Relaxed structures: MnAl

In MnAl, one Mn atom in 16 was replaced by Fe, Co or Re. All runs used one cell of 32 atoms, in which the atoms and the lattice relaxed.

Fe substituting for Mn in MnAl (Pm-3m), 1 in 16, spin-polarized, relaxed in r2SCAN (our DFT code):
{"group": "Fm-3m", "cell": {"a": 12.084}, "sites": [["Al", "32f", 0.1221, 0.1221, 0.1221], ["Al", "32f", 0.1253, 0.1253, 0.3747], ["Fe", "4a", 0, 0, 0], ["Mn", "4b", 0, 0, 0.5], ["Mn", "8c", 0.25, 0.25, 0.25], ["Mn", "24d", 0, 0.25, 0.25], ["Mn", "24e", 0, 0, 0.2511]]}

Fe substituting for Mn in MnAl (Pm-3m), 1 in 16, spin-polarized, relaxed in PBEsol (VASP):
{"group": "Fm-3m", "cell": {"a": 11.65}, "sites": [["Al", "32f", 0.1214, 0.1214, 0.1214], ["Al", "32f", 0.1245, 0.1245, 0.3755], ["Fe", "4a", 0, 0, 0], ["Mn", "4b", 0, 0, 0.5], ["Mn", "8c", 0.25, 0.25, 0.25], ["Mn", "24d", 0, 0.25, 0.25], ["Mn", "24e", 0, 0, 0.2526]]}

Fe substituting for Mn in MnAl (Pm-3m), 1 in 16, spin-polarized, relaxed in LDA (our DFT code):
{"group": "Fm-3m", "cell": {"a": 11.514}, "sites": [["Al", "32f", 0.1219, 0.1219, 0.1219], ["Al", "32f", 0.1248, 0.1248, 0.3752], ["Fe", "4a", 0, 0, 0], ["Mn", "4b", 0, 0, 0.5], ["Mn", "8c", 0.25, 0.25, 0.25], ["Mn", "24d", 0, 0.25, 0.25], ["Mn", "24e", 0, 0, 0.2523]]}

Fe substituting for Mn in MnAl (Pm-3m), 1 in 16, spin-polarized, relaxed in r2SCAN+rVV10 (our DFT code):
{"group": "Fm-3m", "cell": {"a": 12.051}, "sites": [["Al", "32f", 0.1225, 0.1225, 0.1225], ["Al", "32f", 0.1252, 0.1252, 0.3748], ["Fe", "4a", 0, 0, 0], ["Mn", "4b", 0, 0, 0.5], ["Mn", "8c", 0.25, 0.25, 0.25], ["Mn", "24d", 0, 0.25, 0.25], ["Mn", "24e", 0, 0, 0.2506]]}

Fe substituting for Mn in MnAl (Pm-3m), 1 in 16, spin-polarized, relaxed in HSE06 (our DFT code):
{"group": "Fm-3m", "cell": {"a": 12.377}, "sites": [["Al", "32f", 0.1252, 0.1252, 0.1252], ["Al", "32f", 0.1253, 0.1253, 0.3747], ["Fe", "4a", 0, 0, 0], ["Mn", "4b", 0, 0, 0.5], ["Mn", "8c", 0.25, 0.25, 0.25], ["Mn", "24d", 0, 0.25, 0.25], ["Mn", "24e", 0, 0, 0.2465]]}

Fe substituting for Mn in MnAl (Pm-3m), 1 in 16, spin-polarized, relaxed in HSE12s (our DFT code):
{"group": "Fm-3m", "cell": {"a": 12.569}, "sites": [["Al", "32f", 0.125, 0.125, 0.125], ["Al", "32f", 0.1253, 0.1253, 0.3747], ["Fe", "4a", 0, 0, 0], ["Mn", "4b", 0, 0, 0.5], ["Mn", "8c", 0.25, 0.25, 0.25], ["Mn", "24d", 0, 0.25, 0.25], ["Mn", "24e", 0, 0, 0.2464]]}

Co substituting for Mn in MnAl (Pm-3m), 1 in 16, spin-polarized, relaxed in PBEsol (VASP):
{"group": "Fm-3m", "cell": {"a": 11.637}, "sites": [["Al", "32f", 0.1219, 0.1219, 0.1219], ["Al", "32f", 0.1241, 0.1241, 0.3759], ["Co", "4a", 0, 0, 0], ["Mn", "4b", 0, 0, 0.5], ["Mn", "8c", 0.25, 0.25, 0.25], ["Mn", "24d", 0, 0.25, 0.25], ["Mn", "24e", 0, 0, 0.2519]]}

Co substituting for Mn in MnAl (Pm-3m), 1 in 16, spin-polarized, relaxed in LDA (our DFT code):
{"group": "Fm-3m", "cell": {"a": 11.505}, "sites": [["Al", "32f", 0.1223, 0.1223, 0.1223], ["Al", "32f", 0.1244, 0.1244, 0.3756], ["Co", "4a", 0, 0, 0], ["Mn", "4b", 0, 0, 0.5], ["Mn", "8c", 0.25, 0.25, 0.25], ["Mn", "24d", 0, 0.25, 0.25], ["Mn", "24e", 0, 0, 0.2517]]}

Co substituting for Mn in MnAl (Pm-3m), 1 in 16, spin-polarized, relaxed in r2SCAN+rVV10 (our DFT code):
{"group": "Fm-3m", "cell": {"a": 12.044}, "sites": [["Al", "32f", 0.1206, 0.1206, 0.1206], ["Al", "32f", 0.1253, 0.1253, 0.3747], ["Co", "4a", 0, 0, 0], ["Mn", "4b", 0, 0, 0.5], ["Mn", "8c", 0.25, 0.25, 0.25], ["Mn", "24d", 0, 0.25, 0.25], ["Mn", "24e", 0, 0, 0.2521]]}

Co substituting for Mn in MnAl (Pm-3m), 1 in 16, spin-polarized, relaxed in HSE06 (our DFT code):
{"group": "Fm-3m", "cell": {"a": 12.348}, "sites": [["Al", "32f", 0.1192, 0.1192, 0.1192], ["Al", "32f", 0.1256, 0.1256, 0.3744], ["Co", "4a", 0, 0, 0], ["Mn", "4b", 0, 0, 0.5], ["Mn", "8c", 0.25, 0.25, 0.25], ["Mn", "24d", 0, 0.25, 0.25], ["Mn", "24e", 0, 0, 0.2529]]}

Co substituting for Mn in MnAl (Pm-3m), 1 in 16, spin-polarized, relaxed in HSE12s (our DFT code):
{"group": "Fm-3m", "cell": {"a": 12.576}, "sites": [["Al", "32f", 0.1206, 0.1206, 0.1206], ["Al", "32f", 0.1253, 0.1253, 0.3747], ["Co", "4a", 0, 0, 0], ["Mn", "4b", 0, 0, 0.5], ["Mn", "8c", 0.25, 0.25, 0.25], ["Mn", "24d", 0, 0.25, 0.25], ["Mn", "24e", 0, 0, 0.2525]]}

Re substituting for Mn in MnAl (Pm-3m), 1 in 16, spin-polarized, relaxed in r2SCAN (our DFT code):
{"group": "Fm-3m", "cell": {"a": 12.136}, "sites": [["Al", "32f", 0.1239, 0.1239, 0.1239], ["Al", "32f", 0.1252, 0.1252, 0.3748], ["Mn", "4b", 0, 0, 0.5], ["Mn", "8c", 0.25, 0.25, 0.25], ["Mn", "24d", 0, 0.25, 0.25], ["Mn", "24e", 0, 0, 0.249], ["Re", "4a", 0, 0, 0]]}

Re substituting for Mn in MnAl (Pm-3m), 1 in 16, spin-polarized, relaxed in PBEsol (VASP):
{"group": "Fm-3m", "cell": {"a": 11.71}, "sites": [["Al", "32f", 0.1259, 0.1259, 0.3741], ["Al", "32f", 0.1263, 0.1263, 0.1263], ["Mn", "4b", 0, 0, 0.5], ["Mn", "8c", 0.25, 0.25, 0.25], ["Mn", "24d", 0, 0.25, 0.25], ["Mn", "24e", 0, 0, 0.2521], ["Re", "4a", 0, 0, 0]]}

Re substituting for Mn in MnAl (Pm-3m), 1 in 16, spin-polarized, relaxed in LDA (our DFT code):
{"group": "Fm-3m", "cell": {"a": 11.576}, "sites": [["Al", "32f", 0.1258, 0.1258, 0.3742], ["Al", "32f", 0.1268, 0.1268, 0.1268], ["Mn", "4b", 0, 0, 0.5], ["Mn", "8c", 0.25, 0.25, 0.25], ["Mn", "24d", 0, 0.25, 0.25], ["Mn", "24e", 0, 0, 0.2518], ["Re", "4a", 0, 0, 0]]}

Re substituting for Mn in MnAl (Pm-3m), 1 in 16, spin-polarized, relaxed in r2SCAN+rVV10 (our DFT code):
{"group": "Fm-3m", "cell": {"a": 12.1}, "sites": [["Al", "32f", 0.1241, 0.1241, 0.1241], ["Al", "32f", 0.125, 0.125, 0.375], ["Mn", "4b", 0, 0, 0.5], ["Mn", "8c", 0.25, 0.25, 0.25], ["Mn", "24d", 0, 0.25, 0.25], ["Mn", "24e", 0, 0, 0.2489], ["Re", "4a", 0, 0, 0]]}

Re substituting for Mn in MnAl (Pm-3m), 1 in 16, spin-polarized, relaxed in HSE06 (our DFT code):
{"group": "Fm-3m", "cell": {"a": 12.38}, "sites": [["Al", "32f", 0.1215, 0.1215, 0.1215], ["Al", "32f", 0.1256, 0.1256, 0.3744], ["Mn", "4b", 0, 0, 0.5], ["Mn", "8c", 0.25, 0.25, 0.25], ["Mn", "24d", 0, 0.25, 0.25], ["Mn", "24e", 0, 0, 0.2497], ["Re", "4a", 0, 0, 0]]}

Re substituting for Mn in MnAl (Pm-3m), 1 in 16, spin-polarized, relaxed in HSE12s (our DFT code):
{"group": "Fm-3m", "cell": {"a": 12.633}, "sites": [["Al", "32f", 0.1192, 0.1192, 0.1192], ["Al", "32f", 0.1243, 0.1243, 0.3757], ["Mn", "4b", 0, 0, 0.5], ["Mn", "8c", 0.25, 0.25, 0.25], ["Mn", "24d", 0, 0.25, 0.25], ["Mn", "24e", 0, 0, 0.2508], ["Re", "4a", 0, 0, 0]]}
